Crystal record: Au3Ag2 (P4/mmm)

This crystal was modelled from Li3Ag2 (P4/mmm) by replacing Li by Au.

How was it computed?
We optimised the atoms and lattice with plane-wave PBEsol in Quantum ESPRESSO, keeping the symmetry. For comparison we relaxed it with the machine-learned potential PET-OMat-S.

Computing times, on virtual CPUs of a shared server
Method | k-points | One run
PBEsol (Quantum ESPRESSO) | 10×10×2 | 5.7 min on 8 CPUs
SCAN (VASP) | 10×10×2 | not given
PET-OMat-S | n/a | under 1 s on 1 CPU
One run is the wall time to compute the 10-atom cell from scratch, at fixed geometry with those k-points, plus any analysis of its bands, orbitals and charges, which differs between methods.

A machine-learned potential finds that this structure, once disturbed, distorts and gains at least 23 meV per atom. The density of states is a broadened average over interpolated bands, and can be 20% or more from the value at the Fermi level itself.

Where are the atoms?
The crystal is tetragonal (P4/mmm). Its primitive cell in JSON:
{"lattice_angstrom": [[3.3484, 0.0, 0.0], [0.0, 3.3484, 0.0], [0.0, 0.0, 15.0896]], "species": ["Au", "Au", "Au", "Au", "Au", "Au", "Ag", "Ag", "Ag", "Ag"], "fractional": [[0.5, 0.5, 0.1004], [0.5, 0.5, 0.3001], [0.5, 0.5, 0.5], [0.5, 0.5, 0.6999], [0.5, 0.5, 0.8996], [0.0, 0.0, 0.0], [0.0, 0.0, 0.2002], [0.0, 0.0, 0.4001], [0.0, 0.0, 0.5999], [0.0, 0.0, 0.7998]]}

What does the calculation predict?
Property | Method and value
Formation energy (eV/atom) | PBEsol gives −0.012, PET-OMat-S gives −0.039
Volume per atom (Å³) | PBEsol gives 16.92, PET-OMat-S gives 18.01
Density of states at E_F (states/eV per atom) | PBEsol gives 0.27

It has no band gap in PBEsol.

What has been measured?
A sample of this composition has been made, with a cell that fits Fm-3m (McKeehan, 1922).

What is known of its stability?
At 0 K, PET-OMat-S finds it unstable against strain.